Relaxed structures: PtCuAl4

In PtCuAl4, one Al atom in 16 was replaced by Si or Sn. All runs used one cell of 24 atoms, in which the atoms and the lattice relaxed.

Si substituting for Al in PtCuAl4 (I422), 1 in 16, relaxed in PBEsol (GPAW):
24
Lattice="-6.0572 0.0277 -4.9422 6.0856 0.0007 -4.9759 -0.0007 -6.0856 4.9759" pbc="T T T"
Al 0.972 -2.047 -6.258
Al -2.042 -0.942 -6.189
Cu 0.023 -0.007 -4.96
Cu 0.042 -6.001 -4.937
Pt -2.989 -3.021 -4.942
Pt 3.001 -3.032 -4.949
Al -2.078 -5.108 -3.704
Si 0.929 -3.937 -3.711
Al -0.859 -2.149 -3.711
Al 5.122 -2.072 -3.728
Al -3.962 -0.94 -3.699
Al 2.101 -0.93 -3.718
Pt 0.025 -6.008 -2.473
Cu -3.001 -3.031 -2.462
Cu 2.993 -3.05 -2.484
Pt 0.013 -0.019 -2.479
Al 5.124 -3.99 -1.287
Al -3.974 -5.115 -1.201
Al 2.107 -5.12 -1.245
Al -0.961 -3.98 -1.163
Al 0.955 -2.074 -1.193
Al -2.066 -0.966 -1.233
Al 0.953 -3.989 1.248
Al -2.069 -5.132 1.253

Sn substituting for Al in PtCuAl4 (I422), 1 in 16, relaxed in PBEsol (GPAW):
24
Lattice="-6.1091 0.0038 -4.9581 6.1521 0.0392 -5.0092 -0.0392 -6.1521 5.0092" pbc="T T T"
Pt 0.005 -0.01 -7.461
Al 1.003 -2.079 -6.293
Al -2.072 -0.957 -6.219
Cu 0.041 0.002 -4.975
Al 5.204 -2.097 -3.751
Al -2.128 -5.181 -3.715
Sn 0.851 -3.893 -3.725
Al -1.074 -1.967 -3.725
Al -4.004 -0.965 -3.704
Al 2.139 -0.913 -3.735
Cu -3.044 -3.083 -2.475
Cu 3.099 -3.034 -2.496
Pt 0.031 0.008 -2.482
Al 5.146 -4.016 -1.297
Al -4.005 -5.188 -1.23
Al 2.107 -5.189 -1.211
Al -0.963 -4.045 -1.157
Al 0.97 -2.079 -1.195
Al -2.085 -0.97 -1.231
Pt 3.059 -3.076 -0.01
Pt -3.031 -3.046 0.011
Cu -0.012 -0.032 0.005
Al -2.116 -5.189 1.263
Al 0.964 -4.048 1.259

Sn substituting for Al in PtCuAl4 (I422), 1 in 16, relaxed in r2SCAN (VASP):
24
Lattice="-6.0971 0.0085 -4.9434 6.1498 0.0442 -5.0064 -0.0442 -6.1498 5.0064" pbc="T T T"
Pt 0.013 0.001 -7.449
Al 1.014 -2.064 -6.293
Al -2.054 -0.956 -6.207
Cu 0.048 0.004 -4.967
Al -2.126 -5.171 -3.706
Sn 0.842 -3.873 -3.715
Al 5.203 -2.093 -3.747
Al -1.09 -1.941 -3.715
Al -3.995 -0.967 -3.689
Al 2.14 -0.905 -3.725
Cu -3.035 -3.079 -2.464
Cu 3.098 -3.028 -2.493
Pt 0.034 0.013 -2.475
Al 5.133 -4.012 -1.303
Al -3.994 -5.184 -1.224
Al 2.108 -5.187 -1.201
Al 0.972 -2.067 -1.185
Al -2.075 -0.977 -1.223
Al -0.968 -4.045 -1.138
Pt 3.053 -3.074 -0.013
Pt -3.033 -3.044 0.018
Cu -0.012 -0.032 0.006
Al -2.108 -5.186 1.265
Al 0.968 -4.052 1.259
